Relaxed structures: InGa6AsSb6

One point defect at a time was put into InGa6AsSb6: Sb vacancy (site 2 of 6); As interstitial. The perfect cell has 42 atoms. Its lattice was held, and the atoms relaxed.

InGa6AsSb6 (P1), relaxed in PBEsol:
42
Lattice="6.4833 -3.7431 0.0021 6.4826 3.7419 0.0011 2.167 1.2438 24.6966" pbc="T T T"
Sb 4.323 -0.001 2.561
Sb 8.645 -0.001 2.562
Sb 6.483 3.742 2.561
Ga 2.161 1.247 3.439
Ga 6.483 1.246 3.44
Ga 10.805 1.246 3.441
Sb 2.162 1.246 6.084
Sb 6.484 1.246 6.085
Sb 10.806 1.246 6.086
Ga 6.484 -1.249 6.967
Ga 4.323 2.493 6.966
Ga 8.645 2.493 6.967
Sb 6.486 -1.249 9.611
Sb 4.325 2.494 9.61
Sb 8.647 2.493 9.611
Ga 4.325 -0.002 10.493
Ga 8.647 -0.002 10.494
Ga 6.486 3.741 10.493
Sb 4.325 -0.002 13.125
Sb 8.647 -0.003 13.126
Sb 6.486 3.74 13.125
In 2.164 1.245 14.273
In 6.486 1.244 14.274
In 10.808 1.244 14.275
Sb 2.165 1.245 17.067
Sb 6.487 1.244 17.068
Sb 10.809 1.244 17.069
Ga 6.487 -1.251 17.956
Ga 4.326 2.492 17.955
Ga 8.648 2.491 17.956
As 6.488 -1.251 20.406
As 4.327 2.492 20.405
As 8.649 2.491 20.406
Ga 4.326 -0.004 21.08
Ga 8.648 -0.004 21.081
Ga 6.487 3.739 21.08
Sb 4.329 -0.003 23.736
Sb 8.651 -0.004 23.737
Sb 6.489 3.739 23.736
Ga 2.167 1.244 24.612
Ga 6.489 1.244 24.613
Ga 10.811 1.243 24.614

A neutral Sb vacancy (site 2 of 6) in InGa6AsSb6 (P1), 42-atom cell, relaxed in PBEsol:
41
Lattice="6.4833 -3.7431 0.0021 6.4826 3.7419 0.0011 2.167 1.2438 24.6966" pbc="T T T"
Sb 4.329 0.003 2.503
Sb 8.64 0.003 2.518
Sb 6.485 3.735 2.517
Ga 2.164 1.246 3.423
Ga 10.806 1.248 3.426
Ga 6.482 1.245 3.464
Sb 2.161 1.242 6.101
Sb 10.802 1.246 6.103
Sb 6.48 1.243 6.159
Ga 6.483 -1.275 7.05
Ga 10.784 -1.24 7.052
Ga 8.659 2.5 7.053
Sb 6.481 -1.295 9.73
Sb 10.767 -1.232 9.731
Sb 8.675 2.509 9.731
Ga 4.374 0.026 10.671
Ga 8.585 0.027 10.677
Ga 6.48 3.671 10.676
Sb 4.771 0.255 13.333
Sb 8.185 0.257 13.348
Sb 6.479 3.209 13.346
In 2.159 1.241 13.986
In 10.802 1.242 13.988
In 6.503 1.254 16.325
Sb 8.649 -2.494 16.819
Sb 10.813 1.244 16.819
Ga 6.488 -1.203 17.686
Ga 4.367 2.47 17.684
Ga 8.626 2.48 17.694
As 6.492 -1.216 20.172
As 4.358 2.479 20.171
As 8.628 2.48 20.178
Ga 4.333 0.001 20.894
Ga 8.654 -0.002 20.893
Ga 12.974 0.001 20.894
Sb 4.326 -0.004 23.602
Sb 8.66 -0.009 23.602
Sb 12.972 0.007 23.603
Ga 2.169 1.241 24.528
Ga 6.495 1.247 24.508
Ga 10.809 1.247 24.53

A neutral As interstitial in InGa6AsSb6 (P1), 42-atom cell, relaxed in PBEsol:
43
Lattice="6.4833 -3.7431 0.0021 6.4826 3.7419 0.0011 2.167 1.2438 24.6966" pbc="T T T"
Sb 4.349 -0.071 2.608
Sb 8.697 -0.035 2.576
Sb 6.521 3.697 2.552
Ga 2.188 1.208 3.437
Ga 6.52 1.206 3.42
Ga 10.854 1.183 3.474
Sb 2.17 1.234 6.077
Sb 6.493 1.234 6.059
Sb 10.823 1.224 6.102
Ga 6.495 -1.248 6.948
Ga 8.651 2.478 6.943
Ga 4.334 2.472 6.955
Sb 6.47 -1.212 9.58
Sb 10.799 -1.241 9.592
Sb 8.634 2.499 9.581
Ga 12.961 0.035 10.421
Ga 4.296 0.014 10.473
Ga 8.639 0.007 10.468
Sb 12.935 0.127 13.039
Sb 8.61 0.04 13.093
Sb 4.239 0.069 13.098
In 6.434 1.366 14.12
In 10.762 1.31 14.24
In 8.583 -2.428 14.322
Sb 6.412 1.335 16.888
Sb 10.741 1.292 17.023
Sb 8.564 -2.453 17.117
Ga 6.388 -1.13 17.843
Ga 10.765 -1.201 17.889
Ga 8.558 2.496 17.889
As 6.314 -0.234 20.097
As 10.77 -1.202 20.338
As 8.68 2.374 20.335
Ga 4.053 0.174 21.04
Ga 6.522 3.299 21.075
Ga 8.837 0.051 21.162
As 7.138 -1.91 21.594
Sb 4.361 -0.107 23.679
Sb 8.685 -0.073 23.814
Sb 6.502 3.574 23.8
Ga 10.855 1.163 24.635
Ga 8.687 4.864 24.6
Ga 6.485 1.096 24.675

A neutral As interstitial in InGa6AsSb6 (P1), 42-atom cell, relaxed in r2SCAN:
43
Lattice="6.5039 -3.7551 0.0015 6.5036 3.7545 0.0007 2.172 1.2491 24.8224" pbc="T T T"
Sb 4.358 -0.078 2.629
Sb 8.721 -0.037 2.595
Sb 6.537 3.704 2.577
Ga 6.536 1.204 3.447
Ga 2.192 1.208 3.461
Ga 10.884 1.184 3.5
Sb 2.174 1.236 6.112
Sb 6.511 1.235 6.096
Sb 10.854 1.225 6.137
Ga 6.513 -1.256 6.985
Ga 4.345 2.478 6.994
Ga 8.676 2.485 6.982
Sb 6.488 -1.218 9.626
Sb 10.832 -1.243 9.639
Sb 8.658 2.509 9.629
Ga 4.308 0.015 10.522
Ga 8.663 0.006 10.516
Ga 13.001 0.036 10.481
Sb 8.634 0.028 13.149
Sb 12.983 0.118 13.105
Sb 4.259 0.06 13.154
In 6.459 1.358 14.179
In 10.795 1.301 14.285
In 8.623 -2.448 14.385
Sb 6.426 1.374 16.956
Sb 10.76 1.308 17.081
Sb 8.591 -2.446 17.199
Ga 6.394 -1.112 17.876
Ga 10.795 -1.181 17.995
Ga 8.582 2.514 17.995
As 6.285 -0.277 20.142
As 8.703 2.364 20.446
As 10.823 -1.182 20.451
Ga 4.073 0.182 21.135
Ga 6.572 3.337 21.218
Ga 8.866 0.018 21.301
As 7.102 -1.866 21.673
Sb 4.379 -0.098 23.801
Sb 6.54 3.571 23.938
Sb 8.738 -0.06 23.962
Ga 8.725 4.886 24.742
Ga 6.515 1.096 24.814
Ga 10.918 1.176 24.768
